Computed properties of FeSnPb (Ima2)

FeSnPb was modelled from FeSn2 (I4/mcm) by replacing 50% of the Sn by Pb in an ordered pattern.

r2SCAN: meta-GGA DFT (VASP), gave the structure
PBEsol: plane-wave DFT (VASP), relaxed for itself
SevenNet-l3i5: machine-learned potential, relaxed for itself

Computing times, on virtual CPUs of a shared Intel Xeon server
Method | k-points | One run
r2SCAN (VASP) | 9×9×9 | not given
r2SCAN (GPAW) | 9×9×9 | 13 min on 8 CPUs
PBEsol (VASP) | 9×9×9 | not given
mBEEF (VASP) | 9×9×9 | not given
SevenNet-l3i5 | n/a | under 1 s on 1 CPU
PBEsol+DMFT (w2dynamics) | 8×8×8 | not given
One run is the wall time to compute the 6-atom cell from scratch, at fixed geometry with those k-points, plus any analysis of its bands, orbitals and charges, which differs between methods. DMFT's k-points and times are for primitive cells, which can have fewer atoms, and one run covers its bands and all the iterations of its loop.

r2SCAN tends to overstate a metal's moments. The density of states is a broadened average over interpolated bands, and can be 20% or more from the value at the Fermi level itself. Bulk FeSnPb was computed with parallel spins. At its relaxed geometry under PBEsol, the lower of two antiparallel starts ends within 15 meV per magnetic atom, so the true order is left open. That test may not hold for r2SCAN, which finds much larger moments.

{"space_group": "Ima2 (No. 46)", "abc_angstrom": [5.423, 6.903, 6.883], "angles": [90, 90, 90], "sites": [["Fe", "4a", 0, 0, 0.2434], ["Pb", "4b", 0.25, 0.3415, 0.0907], ["Sn", "4b", 0.25, 0.667, 0.4159]]}

At 0 K, SevenNet-l3i5 finds a vibration that is very soft or unstable. In r2SCAN it is unstable against its elements.

Property | r2SCAN | PBEsol | SevenNet-l3i5
Formation energy (eV/atom) | 0.229 | 0.141 | 0.205
Spin moment per atom (μB) | 0.90 | 0.61 | n/a
Volume per atom (Å³) | 21.47 | 19.66 | 20.97
Bulk modulus (GPa) | n/a | n/a | 86
Density of states within 0.4 eV of E_F (states/eV per atom) | 0.58 | 0.73 | n/a

It has no band gap in r2SCAN, and the states at the Fermi level are mainly Fe d. Dynamical mean-field theory (PBEsol+DMFT in w2dynamics; U = 6.6 eV and J = 0.82 eV on Fe d) describes the paramagnet at 600 K. Such results depend on U and J. The paramagnet is a metal whose carriers scatter strongly off the large moments of Fe, so no mass enhancement is given. It has unscreened d moments of up to 2.1 μB.